Relaxed structures: SnS

Superlattices of SnS and PbS were built with (100) interfaces. Each has n planes of Sn and then n of Pb, and n was varied. Each stands free: its atoms and lattice relaxed, so the two kinds of layer share one in-plane lattice. The two pure crystals are given unstrained, in the same structure.

SnS (Pnma), relaxed in rev-vdW-DF2 (VASP):
{"group": "Pnma", "cell": {"a": 11.346, "b": 4.026, "c": 4.316}, "sites": [["S", "4c", 0.1486, 0.75, 0.5239], ["Sn", "4c", 0.1206, 0.25, 0.1153]]}

SnPbS2 (Pmn21), 2 + 2 superlattice, relaxed in rev-vdW-DF2 (VASP):
{"group": "Pmn2_1", "cell": {"a": 4.124, "b": 11.6, "c": 4.273}, "sites": [["Pb", "2a", 0, 0.8724, 0.1045], ["S", "2a", 0, 0.1083, 0.058], ["S", "2a", 0, 0.6006, 0.4652], ["Sn", "2a", 0, 0.375, 0.3724]]}

SnPbS2 (P21/m), 4 + 4 superlattice, relaxed in rev-vdW-DF2 (VASP):
{"group": "P2_1/m", "cell": {"a": 4.262, "b": 4.125, "c": 23.322, "beta": 93.54}, "sites": [["Pb", "2e", 0.2372, 0.75, 0.4336], ["Pb", "2e", 0.276, 0.75, 0.6925], ["S", "2e", 0.0346, 0.25, 0.1715], ["S", "2e", 0.1841, 0.75, 0.3142], ["S", "2e", 0.2712, 0.75, 0.5724], ["S", "2e", 0.4988, 0.75, 0.071], ["Sn", "2e", 0.0954, 0.75, 0.9412], ["Sn", "2e", 0.4458, 0.75, 0.1837]]}

PbS (Fm-3m), relaxed in rev-vdW-DF2 (VASP):
{"group": "Fm-3m", "cell": {"a": 5.964}, "sites": [["Pb", "4b", 0, 0, 0.5], ["S", "4a", 0, 0, 0]]}
